Relaxed structures: AlN

In AlN, one N atom in 24 was replaced by Ge or Se. All runs used one cell of 48 atoms, in which the atoms and the lattice relaxed.

Ge substituting for N in AlN (P63mc), 1 in 24, spin-polarized, relaxed in r2SCAN:
{"group": "R3", "cell": {"a": 10.875, "c": 15.184}, "sites": [["Al", "3a", 0, 0, 0.1914], ["Al", "3a", 0, 0, 0.5001], ["Al", "3a", 0, 0, 0.8374], ["Al", "9b", 0.0011, 0.1952, 0.9882], ["Al", "9b", 0.0014, 0.6705, 0.9979], ["Al", "9b", 0.0015, 0.5001, 0.834], ["Al", "9b", 0.0024, 0.5035, 0.164], ["Al", "9b", 0.0045, 0.1689, 0.3374], ["Al", "9b", 0.1648, 0.0048, 0.6666], ["Al", "9b", 0.168, 0.3381, 0.8287], ["Ge", "3a", 0, 0, 0.0426], ["N", "3a", 0, 0, 0.3728], ["N", "3a", 0, 0, 0.7081], ["N", "9b", 0.0001, 0.1736, 0.8654], ["N", "9b", 0.0004, 0.1722, 0.2138], ["N", "9b", 0.0026, 0.6684, 0.8713], ["N", "9b", 0.0074, 0.5023, 0.3694], ["N", "9b", 0.1627, 0.8287, 0.3722], ["N", "9b", 0.1657, 0.0002, 0.5392], ["N", "9b", 0.1686, 0.3401, 0.041]]}

Ge substituting for N in AlN (P63mc), 1 in 24, spin-polarized, relaxed in PBEsol:
{"group": "R3", "cell": {"a": 10.894, "c": 15.202}, "sites": [["Al", "3a", 0, 0, 0.1924], ["Al", "3a", 0, 0, 0.5001], ["Al", "3a", 0, 0, 0.8375], ["Al", "9b", 0.0013, 0.1957, 0.9879], ["Al", "9b", 0.0015, 0.671, 0.9979], ["Al", "9b", 0.0017, 0.5002, 0.8342], ["Al", "9b", 0.0024, 0.5037, 0.164], ["Al", "9b", 0.0046, 0.1692, 0.3378], ["Al", "9b", 0.1648, 0.0051, 0.6666], ["Al", "9b", 0.1684, 0.3386, 0.8284], ["Ge", "3a", 0, 0, 0.043], ["N", "3a", 0, 0, 0.3727], ["N", "3a", 0, 0, 0.7082], ["N", "9b", 0.0002, 0.1723, 0.214], ["N", "9b", 0.0003, 0.1736, 0.8649], ["N", "9b", 0.0027, 0.6686, 0.8712], ["N", "9b", 0.0075, 0.5024, 0.3692], ["N", "9b", 0.1624, 0.8283, 0.3722], ["N", "9b", 0.1658, 0.0002, 0.5391], ["N", "9b", 0.1687, 0.3401, 0.0413]]}

Se substituting for N in AlN (P63mc), 1 in 24, relaxed in r2SCAN:
{"group": "R3", "cell": {"a": 10.885, "c": 15.187}, "sites": [["Al", "3a", 0, 0, 0.1941], ["Al", "3a", 0, 0, 0.4978], ["Al", "3a", 0, 0, 0.8321], ["Al", "9b", 0.0008, 0.6658, 0.6662], ["Al", "9b", 0.0016, 0.5031, 0.1645], ["Al", "9b", 0.0035, 0.1707, 0.3358], ["Al", "9b", 0.1328, 0.4661, 0.656], ["Al", "9b", 0.1658, 0.0032, 0.6651], ["Al", "9b", 0.1667, 0.8333, 0.1675], ["Al", "9b", 0.1672, 0.8321, 0.8306], ["N", "3a", 0, 0, 0.3689], ["N", "3a", 0, 0, 0.7053], ["N", "9b", 0.0001, 0.1703, 0.2104], ["N", "9b", 0.0004, 0.1656, 0.5379], ["N", "9b", 0.0016, 0.6678, 0.8732], ["N", "9b", 0.0066, 0.5037, 0.3716], ["N", "9b", 0.1636, 0.4965, 0.5344], ["N", "9b", 0.1643, 0.8299, 0.3727], ["N", "9b", 0.1692, 0.3387, 0.0413], ["Se", "3a", 0, 0, 0.0399]]}

Se substituting for N in AlN (P63mc), 1 in 24, relaxed in PBEsol:
{"group": "R3", "cell": {"a": 10.905, "c": 15.201}, "sites": [["Al", "3a", 0, 0, 0.0283], ["Al", "3a", 0, 0, 0.3312], ["Al", "3a", 0, 0, 0.6658], ["Al", "9b", 0.0001, 0.2006, 0.8225], ["Al", "9b", 0.0008, 0.6657, 0.4993], ["Al", "9b", 0.0017, 0.5032, 0.9978], ["Al", "9b", 0.0036, 0.1706, 0.1695], ["Al", "9b", 0.1655, 0.0033, 0.4985], ["Al", "9b", 0.1666, 0.3333, 0.0009], ["Al", "9b", 0.1674, 0.8321, 0.6637], ["N", "3a", 0, 0, 0.2022], ["N", "3a", 0, 0, 0.5389], ["N", "9b", 0.0005, 0.1658, 0.3713], ["N", "9b", 0.0018, 0.6678, 0.7063], ["N", "9b", 0.0067, 0.5037, 0.2047], ["N", "9b", 0.1628, 0.496, 0.7106], ["N", "9b", 0.1636, 0.4966, 0.3675], ["N", "9b", 0.1644, 0.8298, 0.2059], ["N", "9b", 0.1693, 0.3387, 0.8747], ["Se", "3a", 0, 0, 0.8736]]}
